Monoclinic Ga3In2N4Sb from first principles

Ga3In2N4Sb was derived from Ga3Al2As4Sb (Cm; itself made from GaAs by substitution) by replacing Al by In, then replacing As by N.

We optimised the atoms and lattice with plane-wave r2SCAN in our DFT code, keeping the symmetry. For comparison we relaxed it with the hybrid HSE06 (our DFT code) and PBEsol (our DFT code).

Computing times, on virtual CPUs of a shared AMD EPYC server
Method | k-points | One run
r2SCAN (our DFT code) | 9×9×9 | 3.3 min on 2 CPUs
PBEsol (our DFT code) | 9×9×9 | 4.1 min on 1 CPU
HSE06 (our DFT code) | 9×9×9 | 2.4 min on 16 CPUs
HSE03 (our DFT code) | 9×9×9 | 2.4 min on 16 CPUs
One run is the wall time to compute the 10-atom cell from scratch, at fixed geometry with those k-points, plus any analysis of its bands, orbitals and charges, which differs between methods.

HSE06 tends to make a metal's bands too wide and its moments too large, so a GGA is often nearer to measurement. The density of states is a broadened average over interpolated bands, and can be 20% or more from the value at the Fermi level itself.

The crystal is monoclinic (Cm). Its primitive cell in POSCAR format:
Ga3In2N4Sb
1.0
0 -3.4951 0
-5.7036 1.7475 -0.0596
-1.6313 1.7475 -7.8221
In Ga N Sb
2 3 4 1
Direct
0.5763 0.8187 0.3339
0.3563 0.1231 0.5894
0.01 0.0254 0.9946
0.7973 0.3941 0.2006
0.2553 0.6195 0.8911
0.7859 0.1571 0.4147
0.4231 0.963 0.8832
0.2084 0.338 0.0789
0.9704 0.7448 0.1961
0.6169 0.5663 0.6675

Property | r2SCAN | HSE06 | PBEsol
Formation energy (eV/atom) | −0.110 | 0.000 | −0.060
Volume per atom (Å³) | 15.56 | 15.48 | 15.43
Density of states at E_F (states/eV per atom) | 0.09 | 0.08 | 0.12
Highest phonon at Γ (cm⁻¹) | 619 | n/a | 604

It has no band gap in r2SCAN. It has none in HSE06 or HSE03 either. Local-orbital LDA in the program CP2K disagrees on the formation energy, giving −0.231 eV/atom. The machine-learned potential SevenNet-0 has no result, as it relaxes the crystal to another structure.

At 0 K, r2SCAN finds no imaginary vibration at the zone centre.